Computed properties of C30H15BrN9 (P1)

C30H15BrN9 was derived from C30H15IN9 (P1) by replacing I by Br.

Method
Our DFT code relaxed the cell in r2SCAN+D3(BJ), with our DFT code's soft PAW datasets, plane waves to 620 eV, Gaussian smearing of 0.02 eV. That geometry also served for the hybrid HSE06+D3(BJ) (VASP).

Computing times, on virtual CPUs of a shared AMD EPYC server
Method | k-points | One run
r2SCAN+D3(BJ) (our DFT code) | 3×3×2 | 4.6 min on 6 CPUs
r2SCAN+D4 (our DFT code) | 3×3×2 | 1.7 min on 4 CPUs
SCAN+rVV10 (VASP) | 3×3×2 | not given
HSE06+D3(BJ) (our DFT code) | 2×2×2 | 2.4 min on 8 CPUs
HSE06+D3(BJ) (VASP) | 2×2×2 | not given
One run is the wall time to compute the 55-atom cell from scratch, at fixed geometry with those k-points, plus any analysis of its bands, orbitals and charges, which differs between methods. Semilocal runs correct the energies, forces and stresses of HSE06+D3(BJ) (our DFT code) and HSE06+D3(BJ) (VASP) for a coarse k-mesh, and a single run's time leaves them out.

The formation energy's elemental references include the Br2 molecule and diamond-cubic C. The HSE06+D3(BJ) k-mesh is coarse, which can put its gap about 0.05 eV off. The spins were started parallel, and another order may lie lower.

Structure
The crystal is triclinic (P1). Its primitive cell in POSCAR format:
C30H15BrN9
1.0
7.0551 0.1063 0.048
2.7137 7.0176 0.0484
1.6646 2.3698 13.1223
H C N Br
15 30 9 1
Direct
0.1577 0.2068 0.8299
0.7595 0.9286 0.9471
0.6983 0.2281 0.0157
0.3713 0.5087 0.9845
0.0834 0.658 0.9054
0.0262 0.5532 0.8113
0.9432 0.4983 0.9419
0.8526 0.4427 0.5772
0.7872 0.6847 0.4223
0.7895 0.0254 0.4189
0.7225 0.2679 0.264
0.3351 0.7929 0.5082
0.2634 0.0269 0.3498
0.2696 0.361 0.3617
0.1968 0.5954 0.2037
0.2833 0.2039 0.8693
0.4639 0.0459 0.8821
0.6165 0.0503 0.936
0.5837 0.2174 0.9739
0.4031 0.3743 0.9579
0.0635 0.5303 0.8901
0.9018 0.1189 0.6917
0.8694 0.073 0.6007
0.8285 0.2133 0.5105
0.8258 0.4042 0.5087
0.7887 0.5405 0.4216
0.7513 0.496 0.3299
0.7109 0.6354 0.2397
0.703 0.827 0.234
0.8828 0.88 0.6056
0.7908 0.1687 0.419
0.753 0.3052 0.3321
0.6756 0.5914 0.1487
0.3853 0.474 0.6284
0.3466 0.4238 0.5399
0.3058 0.5583 0.4481
0.3042 0.7504 0.4418
0.2635 0.8819 0.3532
0.2218 0.8311 0.2644
0.1732 0.9681 0.1732
0.1633 0.1609 0.1644
0.3478 0.2336 0.5481
0.2667 0.5069 0.3588
0.2259 0.6385 0.2703
0.1248 0.9187 0.087
0.2573 0.3639 0.9069
0.926 0.1593 0.7663
0.6934 0.9862 0.2279
0.8969 0.7196 0.6115
0.6448 0.5558 0.0739
0.4186 0.5164 0.7005
0.1534 0.3207 0.1565
0.3496 0.0772 0.553
0.084 0.8756 0.0171
0.4989 0.833 0.8205

Properties
Band gap (eV): r2SCAN+D3(BJ) gives 0.14, HSE06+D3(BJ) gives 0.47
Formation energy (eV/atom): r2SCAN+D3(BJ) gives 0.151
Spin moment per atom (μB): r2SCAN+D3(BJ) gives 0.02, HSE06+D3(BJ) gives 0.02
Volume per atom (Å³): r2SCAN+D3(BJ) gives 11.72

The r2SCAN+D3(BJ) gap is so narrow that the bands may be crossed or inverted. The hybrid B1WC in the program VASP has no result, as it ends with partly filled bands, in which exact exchange at long range can trap a run. The machine-learned potential MACE-MPA-0+D3(BJ) has no result, as it relaxes the crystal to another structure.

Stability
In r2SCAN+D3(BJ) it is unstable against its elements.